Relaxed structures: BaScIrO6

Films of BaScIrO6 with (11-20) faces were cut to different thicknesses. Each has the bulk's composition, and bare surfaces. The in-plane lattice was held at the bulk's, and all atoms relaxed.

BaScIrO6 (P312), spin-polarized, relaxed in r2SCAN+rVV10:
{"group": "P312", "cell": {"a": 5.328, "c": 5.626}, "sites": [["Ba", "1a", 0, 0, 0], ["Ir", "1f", "2/3", "1/3", 0.5], ["O", "6l", 0.3943, 0.0266, 0.694], ["Sc", "1d", "1/3", "2/3", 0.5]]}

The (11-20) surface of BaScIrO6 (P312), 5.3 Å film, spin-polarized, relaxed in r2SCAN:
18
Lattice="5.6789 0 0 0 9.2508 0 0 0 17.8761" pbc="T T F"
O 3.253 7.047 5.851
O 3.653 3.134 7.02
Ir 3.038 7.686 7.389
O 1.815 9.078 7.48
O 4.256 9.102 7.597
Sc 3.089 1.584 7.823
Ba 5.449 4.347 8.153
O 1.674 6.671 8.227
O 4.116 6.856 8.7
O 1.563 2.23 9.177
O 4.005 2.045 9.649
Ba 0.229 8.972 9.723
Sc 2.59 6.209 10.053
O 1.423 4.477 10.279
O 3.864 4.453 10.396
Ir 2.641 3.061 10.488
O 2.026 7.759 10.856
O 2.426 2.422 12.025

The (11-20) surface of BaScIrO6 (P312), 5.3 Å film, spin-polarized, relaxed in PBEsol:
18
Lattice="5.625 0 0 0 9.2099 0 0 0 17.8761" pbc="T T F"
O 3.206 6.992 5.863
O 3.668 3.12 7.014
Ir 2.999 7.65 7.401
O 1.786 9.05 7.483
O 4.227 9.06 7.58
Sc 3.078 1.581 7.816
Ba 5.39 4.331 8.196
O 1.63 6.641 8.246
O 4.075 6.834 8.721
O 1.55 2.229 9.155
O 3.995 2.036 9.63
Ba 0.235 8.936 9.68
Sc 2.547 6.186 10.06
O 1.398 4.455 10.296
O 3.839 4.445 10.393
Ir 2.626 3.045 10.475
O 1.957 7.725 10.862
O 2.419 2.387 12.013

The (11-20) surface of BaScIrO6 (P312), 5.3 Å film, spin-polarized, relaxed in r2SCAN+rVV10:
18
Lattice="5.6263 0 0 0 9.2279 0 0 0 17.8761" pbc="T T F"
O 3.205 7.044 5.835
O 3.538 3.162 7.062
Ir 3.002 7.667 7.381
O 1.77 9.051 7.488
O 4.214 9.085 7.594
Sc 3.032 1.577 7.842
Ba 5.421 4.323 8.137
O 1.65 6.64 8.223
O 4.101 6.819 8.664
O 1.525 2.205 9.212
O 3.977 2.026 9.653
Ba 0.205 8.936 9.739
Sc 2.594 6.191 10.034
O 1.412 4.471 10.282
O 3.856 4.437 10.388
Ir 2.625 3.053 10.495
O 2.088 7.776 10.814
O 2.421 2.43 12.041

The (11-20) surface of BaScIrO6 (P312), 8.0 Å film, spin-polarized, relaxed in r2SCAN:
27
Lattice="5.6789 0 0 0 9.2508 0 0 0 20.5347" pbc="T T F"
O 2.534 6.993 6.171
O 4.537 2.933 6.814
O 4.261 8.942 7.395
Ir 2.849 7.762 7.644
Sc 3.503 1.637 7.658
O 1.902 0.047 7.967
Ba 0.145 4.605 8.014
O 2.148 2.947 8.503
O 4.072 6.911 8.77
O 1.611 6.958 8.865
O 4.091 1.675 9.625
O 4.091 4.422 9.95
Ir 2.839 2.964 10.267
Sc 2.839 6.01 10.267
Ba 0 8.872 10.267
O 1.588 4.422 10.584
O 1.588 1.675 10.91
O 4.068 6.958 11.669
O 1.607 6.911 11.764
O 3.531 2.947 12.031
Ba 5.534 4.605 12.521
O 3.777 0.047 12.568
Sc 2.175 1.637 12.877
Ir 2.83 7.762 12.891
O 1.418 8.942 13.14
O 1.142 2.933 13.721
O 3.145 6.993 14.363

The (11-20) surface of BaScIrO6 (P312), 8.0 Å film, spin-polarized, relaxed in PBEsol:
27
Lattice="5.625 0 0 0 9.2099 0 0 0 20.5347" pbc="T T F"
O 2.485 6.965 6.186
O 4.523 2.94 6.861
O 4.227 8.909 7.377
Sc 3.497 1.636 7.67
Ir 2.816 7.734 7.663
O 1.878 0.054 8.019
Ba 0.156 4.589 8.033
O 2.122 2.931 8.508
O 4.045 6.893 8.789
O 1.578 6.903 8.871
O 4.069 1.655 9.635
O 4.063 4.395 9.945
Ir 2.812 2.943 10.267
Sc 2.812 5.978 10.267
Ba 0 8.81 10.267
O 1.562 4.395 10.59
O 1.556 1.655 10.9
O 1.579 6.893 11.746
O 4.047 6.903 11.664
O 3.503 2.931 12.027
O 3.747 0.054 12.515
Ba 5.469 4.589 12.501
Sc 2.128 1.636 12.865
Ir 2.809 7.734 12.872
O 1.398 8.909 13.158
O 1.102 2.94 13.673
O 3.14 6.965 14.349

The (11-20) surface of BaScIrO6 (P312), 8.0 Å film, spin-polarized, relaxed in r2SCAN+rVV10:
27
Lattice="5.6263 0 0 0 9.2279 0 0 0 20.5347" pbc="T T F"
O 2.507 6.97 6.18
O 4.502 2.933 6.813
O 4.244 8.915 7.407
Sc 3.482 1.629 7.663
Ir 2.826 7.741 7.651
O 1.885 0.052 7.976
Ba 0.152 4.612 8.014
O 2.13 2.942 8.502
O 4.048 6.884 8.774
O 1.588 6.943 8.873
O 4.065 1.668 9.629
O 4.066 4.409 9.957
Ir 2.813 2.955 10.267
Sc 2.813 5.993 10.267
Ba 0 8.842 10.267
O 1.56 4.409 10.578
O 1.561 1.668 10.905
O 4.038 6.943 11.662
O 1.578 6.884 11.761
O 3.496 2.942 12.033
Ba 5.474 4.612 12.521
O 3.741 0.052 12.558
Sc 2.144 1.629 12.872
Ir 2.8 7.741 12.884
O 1.382 8.915 13.128
O 1.124 2.933 13.722
O 3.12 6.97 14.354

The (11-20) surface of BaScIrO6 (P312), 10.6 Å film, spin-polarized, relaxed in r2SCAN:
36
Lattice="5.6789 0 0 0 9.2508 0 0 0 23.1934" pbc="T T F"
O 3.036 6.954 6.11
O 3.858 3.192 7.048
Ir 2.963 7.727 7.606
O 4.197 9.134 7.611
O 1.768 9.14 7.721
Sc 3.027 1.602 7.936
Ba 0.028 4.656 8.225
O 1.671 6.802 8.639
O 1.441 2.559 8.829
O 4.109 7.004 8.89
O 3.519 4.291 9.448
O 3.657 1.616 9.815
Ba 0.062 9.113 10.035
Sc 2.773 6.062 10.306
Ir 2.46 3.027 10.424
O 1.335 4.583 10.743
O 2.169 7.86 11.202
O 1.426 1.81 11.475
O 4.253 6.436 11.718
O 3.51 3.235 11.991
O 4.344 9.209 12.451
Ir 3.219 7.653 12.77
Sc 2.906 1.437 12.887
Ba 5.617 4.488 13.158
O 2.022 6.241 13.378
O 2.16 8.916 13.745
O 1.57 2.379 14.303
O 4.238 7.185 14.365
O 4.008 2.176 14.554
Ba 5.651 0.03 14.968
Sc 2.652 6.228 15.257
O 3.911 4.514 15.473
Ir 2.716 3.102 15.587
O 1.482 4.509 15.583
O 1.821 7.817 16.145
O 2.643 2.328 17.083

The (11-20) surface of BaScIrO6 (P312), 10.6 Å film, spin-polarized, relaxed in PBEsol:
36
Lattice="5.625 0 0 0 9.2099 0 0 0 23.1934" pbc="T T F"
O 3.057 6.926 6.142
O 4.06 3.074 7.025
Ir 2.984 7.698 7.649
O 4.258 9.066 7.628
Sc 3.178 1.646 7.831
O 1.814 9.115 7.775
Ba 0.022 4.584 8.083
O 1.666 6.738 8.627
O 1.602 2.649 8.77
O 4.102 6.974 8.954
O 3.633 4.335 9.584
O 3.78 1.685 9.78
Ba 0.088 9.044 10.002
Sc 2.729 6.045 10.319
Ir 2.547 3.023 10.383
O 1.378 4.52 10.753
O 2.115 7.813 11.181
O 1.503 1.767 11.355
O 4.122 6.372 11.838
O 3.51 3.208 12.012
O 4.247 9.125 12.44
Ir 3.078 7.628 12.811
Sc 2.896 1.44 12.874
Ba 5.537 4.44 13.191
O 1.845 6.29 13.413
O 1.992 8.939 13.609
O 1.523 2.369 14.239
O 4.023 7.254 14.423
O 3.959 2.133 14.566
Ba 5.603 9.189 15.11
O 3.811 4.51 15.419
Sc 2.447 6.251 15.363
Ir 2.641 3.093 15.544
O 1.367 4.461 15.566
O 1.565 7.679 16.168
O 2.568 2.321 17.051

The (11-20) surface of BaScIrO6 (P312), 10.6 Å film, spin-polarized, relaxed in r2SCAN+rVV10:
36
Lattice="5.6263 0 0 0 9.2279 0 0 0 23.1934" pbc="T T F"
O 2.988 6.928 6.135
O 3.756 3.201 7.094
Ir 2.916 7.705 7.628
O 4.144 9.115 7.645
O 1.717 9.116 7.731
Sc 2.964 1.595 7.982
Ba 0.006 4.653 8.232
O 1.628 6.793 8.672
O 1.352 2.523 8.865
O 4.066 6.971 8.9
O 3.436 4.263 9.44
O 3.567 1.59 9.875
Ba 0.051 9.077 10.05
Sc 2.735 6.045 10.327
Ir 2.374 3.023 10.445
O 1.264 4.589 10.737
O 2.193 7.88 11.19
O 1.347 1.825 11.522
O 4.279 6.439 11.672
O 3.433 3.266 12.004
O 4.363 9.203 12.456
Ir 3.252 7.637 12.748
Sc 2.891 1.431 12.866
Ba 5.575 4.463 13.143
O 2.059 6.204 13.319
O 2.19 8.877 13.753
O 1.561 2.357 14.293
O 4.274 7.137 14.328
O 3.999 2.179 14.521
Ba 5.62 0.039 14.962
Sc 2.662 6.209 15.212
O 1.482 4.501 15.549
O 3.91 4.502 15.463
Ir 2.711 3.091 15.565
O 1.87 7.815 16.1
O 2.638 2.314 17.059
